Relaxed structures: ZrMoN2

Biaxial strain was applied to ZrMoN2 in the (0001) plane. Positive strain is tensile. Indices refer to the conventional cell of the ordered crystal (P-6m2). The atoms and the rest of the lattice relaxed, so that the only stress is the imposed one.

ZrMoN2 (P-6m2), +2% biaxial strain in the (0001) plane, relaxed in PBEsol (Quantum ESPRESSO):
{"group": "P-6m2", "cell": {"a": 2.996, "c": 5.758}, "sites": [["Mo", "1a", 0, 0, 0], ["N", "2h", "1/3", "2/3", 0.2265], ["Zr", "1b", 0, 0, 0.5]]}

ZrMoN2 (P-6m2), +3% biaxial strain in the (0001) plane, relaxed in PBEsol (Quantum ESPRESSO):
{"group": "P-6m2", "cell": {"a": 3.026, "c": 5.729}, "sites": [["Mo", "1a", 0, 0, 0], ["N", "2h", "1/3", "2/3", 0.2273], ["Zr", "1b", 0, 0, 0.5]]}

ZrMoN2 (P-6m2), +3% biaxial strain in the (0001) plane, other dimensions held, relaxed in PBEsol (Quantum ESPRESSO):
{"group": "P-6m2", "cell": {"a": 3.026, "c": 5.82}, "sites": [["Mo", "1a", 0, 0, 0], ["N", "2h", "1/3", "2/3", 0.2253], ["Zr", "1b", 0, 0, 0.5]]}
